Relaxed structures: HfZr5NbN7

One point defect at a time was put into HfZr5NbN7: N vacancy (site 3 of 7); Zr vacancy (site 1 of 5); Zr vacancy (site 5 of 5). The perfect cell has 42 atoms. Its lattice was held, and the atoms relaxed.

A neutral N vacancy (site 3 of 7) in HfZr5NbN7 (R3m), 42-atom cell, relaxed in r2SCAN:
41
Lattice="-4.8318 -2.7896 0 -4.8318 2.7896 0 1.6106 -0.9299 -18.3698" pbc="T T T"
Zr -6.436 -1.857 -17.079
Zr -3.221 -1.866 -17.079
Zr -4.837 0.933 -17.07
N -3.222 0 -15.758
N -6.442 0 -15.748
N 0 0 -15.748
Zr -8.051 -0.927 -14.434
Zr -4.834 -0.933 -14.434
Zr -1.612 -0.929 -14.436
N -3.221 -1.86 -13.105
N -4.833 0.93 -13.096
N -1.61 0.93 -13.105
Zr -4.832 -2.781 -11.765
Zr -6.45 -0.004 -11.765
Zr -3.211 -0.006 -11.767
N -4.834 -0.952 -10.413
N -8.035 -0.917 -10.413
N -1.629 -0.919 -10.413
Zr -4.832 0.93 -9.171
Zr -3.222 -1.857 -9.051
Zr -1.613 0.93 -9.051
N -6.431 0.008 -7.791
N -3.232 0.006 -7.787
N -0.001 -0.014 -7.791
Nb -1.552 -0.964 -6.536
Nb -4.833 -0.863 -6.538
Nb -3.28 1.828 -6.538
N -6.443 -1.859 -5.321
N -3.222 -1.86 -5.321
Zr -6.439 0.003 -4.03
Zr -3.221 0 -4.03
Zr -0.001 -0.004 -4.03
N -4.831 -0.928 -2.619
N -1.609 -0.931 -2.623
N -3.222 1.858 -2.619
Hf -3.218 -1.859 -1.38
Hf -4.834 0.931 -1.361
Hf -1.61 0.927 -1.38
N -6.435 0.006 -0.102
N -3.224 0.002 -0.102
N -0.002 -0.009 -0.102

A neutral N vacancy (site 3 of 7) in HfZr5NbN7 (R3m), 42-atom cell, relaxed in PBEsol:
41
Lattice="-4.7962 -2.7691 0 -4.7962 2.7691 0 1.5987 -0.923 -18.2448" pbc="T T T"
Zr -3.196 -1.851 -16.968
Zr -6.389 -1.845 -16.968
Zr -4.8 0.925 -16.958
N -3.196 -0.001 -15.653
N -4.796 -2.769 -15.646
N -6.395 -0.001 -15.646
Zr -7.991 -0.92 -14.33
Zr -4.797 -0.926 -14.33
Zr -1.601 -0.922 -14.33
N -6.394 -1.845 -13.012
N -3.198 -1.847 -13.012
N -4.798 0.924 -13.004
Zr -4.797 -2.76 -11.692
Zr -6.403 -0.004 -11.692
Zr -3.19 -0.004 -11.693
N -7.987 -0.914 -10.346
N -4.8 -0.933 -10.346
N -1.607 -0.918 -10.346
Zr -4.796 0.923 -9.075
Zr -3.199 -1.843 -8.995
Zr -1.602 0.923 -8.995
N -6.365 0.019 -7.726
N -3.231 0.019 -7.725
N -0.002 -0.035 -7.726
Nb -7.985 -0.919 -6.52
Nb -4.795 -0.932 -6.52
Nb -1.612 -0.916 -6.526
N -6.394 -1.845 -5.277
N -3.198 -1.848 -5.277
Zr -4.797 -2.746 -3.986
Zr -6.415 -0.011 -3.986
Zr -3.173 -0.014 -3.985
N -4.795 -0.917 -2.621
N -1.59 -0.928 -2.626
N -3.202 1.842 -2.621
Hf -3.193 -1.845 -1.365
Hf -4.797 0.924 -1.355
Hf -1.597 0.919 -1.365
N -6.387 0.004 -0.086
N -3.201 0.002 -0.087
N 0 -0.009 -0.086

A neutral Zr vacancy (site 1 of 5) in HfZr5NbN7 (R3m), 42-atom cell, relaxed in r2SCAN:
41
Lattice="-4.8318 -2.7896 0 -4.8318 2.7896 0 1.6106 -0.9299 -18.3698" pbc="T T T"
Zr -3.226 -1.857 -17.094
Zr -6.428 -1.846 -17.093
Zr -4.837 0.911 -17.093
N -6.442 0 -15.76
N -3.22 0 -15.764
N 0.001 -0.001 -15.764
Zr -8.048 -0.928 -14.455
Zr -1.61 -0.935 -14.455
Zr -4.835 -0.928 -14.431
N -3.222 -1.859 -13.107
N -4.828 0.934 -13.106
N -1.612 0.925 -13.106
Zr -3.219 0.001 -11.775
Zr 0 -0.003 -11.775
Zr -6.446 0.002 -11.74
N -4.821 -0.936 -10.421
N -1.612 -0.918 -10.42
N -3.232 1.856 -10.42
Zr -3.247 -1.845 -9.111
Zr -1.615 0.897 -9.113
Zr -4.805 0.95 -9.113
N -6.443 0 -7.892
N -4.833 -2.785 -7.727
N -3.226 -0.001 -7.727
Nb -1.613 -1.108 -6.476
Nb -7.9 -0.839 -6.476
Nb -4.989 -0.839 -6.479
N -3.274 -1.829 -5.308
N -1.611 0.874 -5.307
N -4.784 0.958 -5.307
Zr -3.222 0.002 -4.019
Zr -0.003 0 -4.019
N -4.754 -0.975 -2.602
N -1.611 -0.846 -2.604
N -3.294 1.819 -2.604
Hf -3.175 -1.886 -1.404
Hf -6.44 -1.814 -1.388
Hf -4.87 0.905 -1.388
N -4.827 -2.79 -0.122
N -6.444 0.001 -0.106
N -3.219 -0.004 -0.122

A neutral Zr vacancy (site 1 of 5) in HfZr5NbN7 (R3m), 42-atom cell, relaxed in PBEsol:
41
Lattice="-4.7962 -2.7691 0 -4.7962 2.7691 0 1.5987 -0.923 -18.2448" pbc="T T T"
Zr -6.386 -1.837 -16.978
Zr -3.2 -1.845 -16.978
Zr -4.8 0.911 -16.978
N -6.395 0 -15.655
N -3.196 0 -15.659
N 0.001 -0.001 -15.659
Zr -7.991 -0.922 -14.35
Zr -4.798 -0.922 -14.334
Zr -1.598 -0.926 -14.35
N -3.198 -1.846 -13.012
N -4.794 0.926 -13.011
N -1.6 0.919 -13.011
Zr -6.397 0.001 -11.666
Zr -3.196 0 -11.691
Zr 0 -0.001 -11.691
N -4.788 -0.927 -10.348
N -1.6 -0.915 -10.348
N -3.205 1.843 -10.348
Zr -3.219 -1.834 -9.037
Zr -4.775 0.938 -9.037
Zr -1.602 0.897 -9.037
N -6.396 0 -7.806
N -4.797 -2.766 -7.672
N -3.2 -0.001 -7.672
Nb -1.6 -1.056 -6.447
Nb -7.879 -0.856 -6.447
Nb -4.913 -0.856 -6.45
N -3.23 -1.828 -5.281
N -4.767 0.94 -5.279
N -1.599 0.89 -5.279
Zr -3.198 0.002 -3.995
Zr -0.002 0 -3.995
N -4.73 -0.961 -2.598
N -1.599 -0.851 -2.6
N -3.26 1.811 -2.6
Hf -3.154 -1.871 -1.397
Hf -6.393 -1.801 -1.385
Hf -4.834 0.899 -1.385
N -4.793 -2.769 -0.114
N -6.397 0.001 -0.091
N -3.196 -0.003 -0.114

A neutral Zr vacancy (site 5 of 5) in HfZr5NbN7 (R3m), 42-atom cell, relaxed in r2SCAN:
41
Lattice="-4.8318 -2.7896 0 -4.8318 2.7896 0 1.6106 -0.9299 -18.3698" pbc="T T T"
Zr -3.219 -1.859 -17.059
Zr -1.611 0.928 -17.059
N -4.832 -2.71 -15.735
N -6.512 -0.039 -15.735
N -3.151 -0.041 -15.734
Zr -1.545 -0.968 -14.482
Zr -4.831 -0.855 -14.485
Zr -3.286 1.821 -14.485
N -3.22 -1.86 -13.127
N -4.832 0.93 -13.101
N -1.61 0.929 -13.127
Zr -6.417 0.014 -11.798
Zr -3.248 0.016 -11.798
Zr 0.001 -0.029 -11.798
N -4.831 -0.93 -10.439
N -1.61 -0.93 -10.439
N -3.221 1.859 -10.439
Zr -6.441 -1.858 -9.111
Zr -3.222 -1.862 -9.111
Zr -4.829 0.928 -9.071
N -4.829 -2.779 -7.805
N -6.45 -0.007 -7.805
N -3.216 -0.003 -7.802
Nb -1.605 -0.933 -6.552
Nb -8.056 -0.927 -6.536
Nb -4.836 -0.929 -6.536
N -6.445 -1.857 -5.284
N -3.225 -1.859 -5.284
N -4.826 0.927 -5.285
Zr -6.44 0.011 -4
Zr -3.217 -0.002 -4
Zr -0.008 -0.007 -4
N -4.831 -0.929 -2.611
N -1.611 -0.929 -2.632
N -3.222 1.859 -2.611
Hf -3.179 -1.834 -1.299
Hf -1.611 0.88 -1.299
Hf -4.876 0.956 -1.298
N -4.769 -2.755 -0.118
N -6.441 -0.072 -0.118
N -3.285 0.037 -0.118

A neutral Zr vacancy (site 5 of 5) in HfZr5NbN7 (R3m), 42-atom cell, relaxed in PBEsol:
41
Lattice="-4.7962 -2.7691 0 -4.7962 2.7691 0 1.5987 -0.923 -18.2448" pbc="T T T"
Zr -3.196 -1.846 -16.949
Zr -1.599 0.922 -16.949
N -4.797 -2.7 -15.63
N -6.455 -0.034 -15.63
N -3.136 -0.035 -15.628
Zr -1.542 -0.956 -14.378
Zr -4.795 -0.859 -14.38
Zr -3.252 1.813 -14.38
N -3.196 -1.846 -13.042
N -4.796 0.923 -13.012
N -1.598 0.922 -13.042
Zr -6.378 0.009 -11.715
Zr -3.215 0.01 -11.715
Zr 0.001 -0.019 -11.715
N -4.796 -0.924 -10.369
N -1.599 -0.923 -10.368
N -3.197 1.846 -10.369
Zr -6.394 -1.845 -9.052
Zr -3.198 -1.848 -9.052
Zr -4.793 0.921 -9.027
N -4.794 -2.764 -7.742
N -6.399 -0.004 -7.742
N -3.195 -0.001 -7.739
Nb -7.994 -0.919 -6.495
Nb -4.8 -0.925 -6.495
Nb -1.597 -0.924 -6.505
N -6.397 -1.843 -5.26
N -3.201 -1.846 -5.26
N -4.792 0.921 -5.264
Zr -6.393 0.009 -3.966
Zr -3.195 -0.002 -3.966
Zr -0.007 -0.006 -3.966
N -4.796 -0.922 -2.599
N -1.599 -0.923 -2.624
N -3.199 1.845 -2.599
Hf -3.156 -1.821 -1.293
Hf -4.841 0.949 -1.291
Hf -1.6 0.874 -1.293
N -4.742 -2.739 -0.101
N -6.394 -0.062 -0.101
N -3.254 0.032 -0.102
